Relaxed structures: Al5BN3P3

In Al5BN3P3 at 3 GPa, every P atom was replaced by As or Sb. Each began in the structure of Al5BN3P3, and the atoms and the lattice relaxed at 3 GPa within its symmetry.

Al5BN3P3 (Cm), at 3 GPa, relaxed in r2SCAN (VASP):
{"group": "Cm", "cell": {"a": 12.366, "b": 3.364, "c": 8.181, "beta": 106.36}, "sites": [["Al", "2a", 0.063, 0, 0.6438], ["Al", "2a", 0.0989, 0, 0.1627], ["Al", "2a", 0.2029, 0.5, 0.9228], ["Al", "2a", 0.2851, 0.5, 0.6157], ["Al", "2a", 0.3817, 0, 0.2771], ["B", "2a", 0.4653, 0, 0.8882], ["N", "2a", 0.0812, 0.5, 0.0252], ["N", "2a", 0.1467, 0.5, 0.6916], ["N", "2a", 0.4457, 0.5, 0.7646], ["P", "2a", 0.2526, 0, 0.4174], ["P", "2a", 0.3307, 0, 0.9864], ["P", "2a", 0.4982, 0.5, 0.3524]]}

Al5BN3As3 (Cm), at 3 GPa, relaxed in r2SCAN (VASP):
{"group": "Cm", "cell": {"a": 15.364, "b": 2.906, "c": 8.3, "beta": 112.6}, "sites": [["Al", "2a", 0.1707, 0.5, 0.8181], ["Al", "2a", 0.2418, 0, 0.3274], ["Al", "2a", 0.3182, 0, 0.0295], ["Al", "2a", 0.4095, 0.5, 0.8107], ["Al", "2a", 0.4321, 0.5, 0.3497], ["As", "2a", 0.0218, 0, 0.6647], ["As", "2a", 0.1313, 0.5, 0.0883], ["As", "2a", 0.2485, 0.5, 0.5839], ["B", "2a", 0.0026, 0.5, 0.1323], ["N", "2a", 0.0032, 0, 0.2199], ["N", "2a", 0.3502, 0, 0.2772], ["N", "2a", 0.418, 0, 0.9501]]}

Al5BN3Sb3 (Cm), at 3 GPa, relaxed in r2SCAN (VASP):
{"group": "Cm", "cell": {"a": 13.028, "b": 2.979, "c": 10.341, "beta": 107.52}, "sites": [["Al", "2a", 0.0608, 0, 0.654], ["Al", "2a", 0.1028, 0, 0.0978], ["Al", "2a", 0.1912, 0.5, 0.9025], ["Al", "2a", 0.3008, 0.5, 0.6987], ["Al", "2a", 0.3012, 0, 0.2429], ["B", "2a", 0.4797, 0, 0.8489], ["N", "2a", 0.0767, 0.5, 0.9722], ["N", "2a", 0.1517, 0.5, 0.7166], ["N", "2a", 0.4594, 0.5, 0.7665], ["Sb", "2a", 0.012, 0, 0.3717], ["Sb", "2a", 0.2512, 0, 0.4713], ["Sb", "2a", 0.3644, 0, 0.005]]}
